Relaxed structures: Ba2SnO4

In Ba2SnO4, one Sn atom in 5 was replaced by V, Nb or Bi. All runs used one cell of 35 atoms, in which the atoms and the lattice relaxed.

Ba2SnO4 (I4/mmm), relaxed in SOGGA (VASP):
{"group": "I4/mmm", "cell": {"a": 4.143, "c": 13.128}, "sites": [["Ba", "4e", 0, 0, 0.3541], ["O", "4c", 0, 0.5, 0], ["O", "4e", 0, 0, 0.1575], ["Sn", "2a", 0, 0, 0]]}

V substituting for Sn in Ba2SnO4 (I4/mmm), 1 in 5, spin-polarized, relaxed in HSE06 (our DFT code):
{"group": "I4/m", "cell": {"a": 9.226, "c": 13.212}, "sites": [["Ba", "4e", 0, 0, 0.3547], ["Ba", "16i", 0.0985, 0.2974, 0.1443], ["O", "4c", 0, 0.5, 0], ["O", "4e", 0, 0, 0.1413], ["O", "8h", 0.0981, 0.8002, 0.5], ["O", "8h", 0.0982, 0.805, 0], ["O", "16i", 0.1025, 0.2987, 0.3444], ["Sn", "8h", 0.1032, 0.3006, 0.5], ["V", "2a", 0, 0, 0]]}

V substituting for Sn in Ba2SnO4 (I4/mmm), 1 in 5, spin-polarized, relaxed in PBEsol (our DFT code):
{"group": "I4/m", "cell": {"a": 9.214, "c": 13.109}, "sites": [["Ba", "4e", 0, 0, 0.3543], ["Ba", "16i", 0.0982, 0.2968, 0.1443], ["O", "4c", 0, 0.5, 0], ["O", "4e", 0, 0, 0.1437], ["O", "8h", 0.0978, 0.8001, 0.5], ["O", "8h", 0.0978, 0.8062, 0], ["O", "16i", 0.1034, 0.2989, 0.3424], ["Sn", "8h", 0.1037, 0.3007, 0.5], ["V", "2a", 0, 0, 0]]}

V substituting for Sn in Ba2SnO4 (I4/mmm), 1 in 5, spin-polarized, relaxed in r2SCAN (our DFT code):
{"group": "I4/m", "cell": {"a": 9.244, "c": 13.261}, "sites": [["Ba", "4e", 0, 0, 0.3541], ["Ba", "16i", 0.0984, 0.2974, 0.1445], ["O", "4c", 0, 0.5, 0], ["O", "4e", 0, 0, 0.142], ["O", "8h", 0.0981, 0.8002, 0.5], ["O", "8h", 0.0984, 0.8048, 0], ["O", "16i", 0.1023, 0.2988, 0.3443], ["Sn", "8h", 0.103, 0.3005, 0.5], ["V", "2a", 0, 0, 0]]}

V substituting for Sn in Ba2SnO4 (I4/mmm), 1 in 5, spin-polarized, relaxed in SOGGA (VASP):
{"group": "I4/m", "cell": {"a": 9.196, "c": 13.075}, "sites": [["Ba", "4e", 0, 0, 0.3543], ["Ba", "16i", 0.0983, 0.2968, 0.1443], ["O", "4c", 0, 0.5, 0], ["O", "4e", 0, 0, 0.1441], ["O", "8h", 0.0977, 0.8001, 0.5], ["O", "8h", 0.0977, 0.8063, 0], ["O", "16i", 0.1035, 0.2989, 0.3421], ["Sn", "8h", 0.1038, 0.3008, 0.5], ["V", "2a", 0, 0, 0]]}

V substituting for Sn in Ba2SnO4 (I4/mmm), 1 in 5, spin-polarized, relaxed in r2SCAN+D3(BJ)-ATM (our DFT code):
{"group": "I4/m", "cell": {"a": 9.217, "c": 13.228}, "sites": [["Ba", "4e", 0, 0, 0.3537], ["Ba", "16i", 0.0984, 0.2974, 0.1448], ["O", "4c", 0, 0.5, 0], ["O", "4e", 0, 0, 0.1425], ["O", "8h", 0.0981, 0.8002, 0.5], ["O", "8h", 0.0983, 0.805, 0], ["O", "16i", 0.1023, 0.2989, 0.344], ["Sn", "8h", 0.103, 0.3005, 0.5], ["V", "2a", 0, 0, 0]]}

Nb substituting for Sn in Ba2SnO4 (I4/mmm), 1 in 5, spin-polarized, relaxed in HSE06 (our DFT code):
{"group": "I4/m", "cell": {"a": 9.302, "c": 13.222}, "sites": [["Ba", "4e", 0, 0, 0.355], ["Ba", "16i", 0.1002, 0.3006, 0.145], ["Nb", "2a", 0, 0, 0], ["O", "4c", 0, 0.5, 0], ["O", "4e", 0, 0, 0.1505], ["O", "8h", 0.099, 0.8006, 0.5], ["O", "8h", 0.1013, 0.7987, 0], ["O", "16i", 0.0997, 0.2993, 0.3442], ["Sn", "8h", 0.1006, 0.2999, 0.5]]}

Nb substituting for Sn in Ba2SnO4 (I4/mmm), 1 in 5, spin-polarized, relaxed in PBEsol (our DFT code) (doubtful):
{"group": "I4/m", "cell": {"a": 9.301, "c": 13.23}, "sites": [["Ba", "4e", 0, 0, 0.3554], ["Ba", "16i", 0.1015, 0.3025, 0.1462], ["Nb", "2a", 0, 0, 0], ["O", "4c", 0, 0.5, 0], ["O", "4e", 0, 0, 0.1512], ["O", "8h", 0.0955, 0.8075, 0], ["O", "8h", 0.0998, 0.8002, 0.5], ["O", "16i", 0.1046, 0.3022, 0.3406], ["Sn", "8h", 0.1018, 0.3008, 0.5]]}

Nb substituting for Sn in Ba2SnO4 (I4/mmm), 1 in 5, spin-polarized, relaxed in r2SCAN (our DFT code):
{"group": "I4/m", "cell": {"a": 9.319, "c": 13.274}, "sites": [["Ba", "4e", 0, 0, 0.3547], ["Ba", "16i", 0.1001, 0.3004, 0.1453], ["Nb", "2a", 0, 0, 0], ["O", "4c", 0, 0.5, 0], ["O", "4e", 0, 0, 0.1508], ["O", "8h", 0.099, 0.8006, 0.5], ["O", "8h", 0.1014, 0.7986, 0], ["O", "16i", 0.0997, 0.2994, 0.3442], ["Sn", "8h", 0.1004, 0.2999, 0.5]]}

Nb substituting for Sn in Ba2SnO4 (I4/mmm), 1 in 5, spin-polarized, relaxed in SOGGA (VASP) (doubtful):
{"group": "I4/m", "cell": {"a": 9.277, "c": 13.172}, "sites": [["Ba", "4e", 0, 0, 0.3554], ["Ba", "16i", 0.1011, 0.3021, 0.1459], ["Nb", "2a", 0, 0, 0], ["O", "4c", 0, 0.5, 0], ["O", "4e", 0, 0, 0.1515], ["O", "8h", 0.0972, 0.8069, 0], ["O", "8h", 0.0995, 0.8003, 0.5], ["O", "16i", 0.1044, 0.3017, 0.3405], ["Sn", "8h", 0.1019, 0.3007, 0.5]]}

Nb substituting for Sn in Ba2SnO4 (I4/mmm), 1 in 5, spin-polarized, relaxed in r2SCAN+D3(BJ)-ATM (our DFT code):
{"group": "I4/m", "cell": {"a": 9.293, "c": 13.244}, "sites": [["Ba", "4e", 0, 0, 0.3545], ["Ba", "16i", 0.1, 0.3004, 0.1455], ["Nb", "2a", 0, 0, 0], ["O", "4c", 0, 0.5, 0], ["O", "4e", 0, 0, 0.1512], ["O", "8h", 0.0991, 0.8006, 0.5], ["O", "8h", 0.1014, 0.7986, 0], ["O", "16i", 0.0998, 0.2994, 0.3439], ["Sn", "8h", 0.1003, 0.2999, 0.5]]}

Bi substituting for Sn in Ba2SnO4 (I4/mmm), 1 in 5, spin-polarized, relaxed in HSE06 (our DFT code):
{"group": "I4/m", "cell": {"a": 9.395, "c": 13.277}, "sites": [["Ba", "4e", 0, 0, 0.3563], ["Ba", "16i", 0.1014, 0.6965, 0.1461], ["Bi", "2a", 0, 0, 0], ["O", "4c", 0, 0.5, 0], ["O", "4e", 0, 0, 0.1648], ["O", "8h", 0.101, 0.1989, 0.5], ["O", "8h", 0.1048, 0.209, 0], ["O", "16i", 0.0943, 0.7, 0.3443], ["Sn", "8h", 0.0959, 0.7011, 0.5]]}

Bi substituting for Sn in Ba2SnO4 (I4/mmm), 1 in 5, spin-polarized, relaxed in PBEsol (our DFT code):
{"group": "I4/m", "cell": {"a": 9.385, "c": 13.187}, "sites": [["Ba", "4e", 0, 0, 0.3566], ["Ba", "16i", 0.1013, 0.6968, 0.1463], ["Bi", "2a", 0, 0, 0], ["O", "4c", 0, 0.5, 0], ["O", "4e", 0, 0, 0.1671], ["O", "8h", 0.1014, 0.1993, 0.5], ["O", "8h", 0.1043, 0.2086, 0], ["O", "16i", 0.0945, 0.6998, 0.3424], ["Sn", "8h", 0.0958, 0.701, 0.5]]}

Bi substituting for Sn in Ba2SnO4 (I4/mmm), 1 in 5, spin-polarized, relaxed in r2SCAN (our DFT code):
{"group": "I4/m", "cell": {"a": 9.407, "c": 13.339}, "sites": [["Ba", "4e", 0, 0, 0.3564], ["Ba", "16i", 0.1014, 0.3031, 0.1464], ["Bi", "2a", 0, 0, 0], ["O", "4c", 0, 0.5, 0], ["O", "4e", 0, 0, 0.1655], ["O", "8h", 0.1012, 0.8009, 0.5], ["O", "8h", 0.1047, 0.7909, 0], ["O", "16i", 0.0948, 0.3, 0.3443], ["Sn", "8h", 0.0958, 0.299, 0.5]]}

Bi substituting for Sn in Ba2SnO4 (I4/mmm), 1 in 5, spin-polarized, relaxed in SOGGA (VASP):
{"group": "I4/m", "cell": {"a": 9.369, "c": 13.152}, "sites": [["Ba", "4e", 0, 0, 0.3569], ["Ba", "16i", 0.1013, 0.6968, 0.1462], ["Bi", "2a", 0, 0, 0], ["O", "4c", 0, 0.5, 0], ["O", "4e", 0, 0, 0.1674], ["O", "8h", 0.1015, 0.1993, 0.5], ["O", "8h", 0.1042, 0.2085, 0], ["O", "16i", 0.0945, 0.6999, 0.342], ["Sn", "8h", 0.0958, 0.7009, 0.5]]}

Bi substituting for Sn in Ba2SnO4 (I4/mmm), 1 in 5, spin-polarized, relaxed in r2SCAN+D3(BJ)-ATM (our DFT code):
{"group": "I4/m", "cell": {"a": 9.38, "c": 13.31}, "sites": [["Ba", "4e", 0, 0, 0.3563], ["Ba", "16i", 0.1014, 0.3029, 0.1467], ["Bi", "2a", 0, 0, 0], ["O", "4c", 0, 0.5, 0], ["O", "4e", 0, 0, 0.1657], ["O", "8h", 0.1012, 0.8009, 0.5], ["O", "8h", 0.1046, 0.7909, 0], ["O", "16i", 0.095, 0.3, 0.3441], ["Sn", "8h", 0.0957, 0.299, 0.5]]}
